MgHg5S5Se (Cm)

This crystal was built from MgZn5S5Se (Cm; itself made from ZnS by substitution) by replacing Zn by Hg.

Method
We optimised the atoms and lattice with plane-wave r2SCAN in our DFT code, keeping the symmetry. We then ran the hybrid HSE06 (VASP) on the result. For comparison we relaxed it with PBEsol (our DFT code) and the machine-learned potential PET-OMAD-S.

Computing times, on virtual CPUs of a shared Intel Xeon server
Method | k-points | One run
r2SCAN (our DFT code) | 6×3×6 | 2.4 min on 2 CPUs
r2SCAN (VASP) | 6×3×6 | not given
PBEsol (our DFT code) | 6×3×6 | 2.8 min on 1 CPU
LAK (VASP) | 6×3×6 | not given
MVS (VASP) | 6×3×6 | not given
HSE06 (VASP) | 4×2×4 | not given
PET-OMAD-S | n/a | under 1 s on 1 CPU
One run is the wall time to compute the 12-atom cell from scratch, at fixed geometry with those k-points, plus any analysis of its bands, orbitals and charges, which differs between methods.

Spin-orbit coupling is left out of the properties listed below, though the crystal holds Hg. The formation energy's elemental references include the S8 molecule.

Structure
The crystal is monoclinic (Cm). Its primitive cell in extended XYZ format, in Å:
12
Lattice="0 4.1995 0 -1.9378 0 8.1637 9.1091 -2.0998 -0.0224" pbc="T T T"
Mg 1.532 2.1 6.728
S 2.787 0 7.088
S 3.833 0 3.063
S 7.155 2.1 1.707
S 6.195 2.1 5.752
S 0.498 2.1 4.492
Hg 9.038 2.1 -0.005
Hg -0.95 0 4.112
Hg 2.388 2.1 2.764
Hg 4.775 0 5.441
Hg 5.705 0 1.315
Se 1.526 2.1 0.266

Mg has 3 S at 2.46 to 2.47 and 1 Se at 2.58 Å.

Properties
Property | r2SCAN | HSE06 | PBEsol | PET-OMAD-S
Band gap (eV) | 0.18 | 0.74 | 0.00 | n/a
Formation energy (eV/atom) | −0.454 | n/a | −0.388 | −0.381
Volume per atom (Å³) | 26.01 | n/a | 25.43 | 25.37
Bulk modulus (GPa) | n/a | n/a | 58 | 56
Shear modulus (GPa) | n/a | n/a | 15 | 14
Debye temperature from elasticity (K) | n/a | n/a | 171 | 165

The r2SCAN gap is so narrow that the bands may be crossed or inverted. MVS in the program VASP disagrees on the band gap, giving 1.06 eV.

Stability
At 0 K, r2SCAN finds no imaginary vibration at the zone centre.